Relaxed structures: V2CO

In V2CO, every V atom was replaced by Cr, Mn or Fe. Each began in the structure of V2CO, and the atoms and the lattice relaxed within its symmetry.

Cr2CO (R-3m), held on the lattice of V2CO, spin-polarized, relaxed in LDA (VASP):
{"group": "R-3m", "cell": {"a": 2.903, "c": 14.445}, "sites": [["C", "3a", 0, 0, 0], ["Cr", "6c", 0, 0, 0.2654], ["O", "3b", 0, 0, 0.5]]}
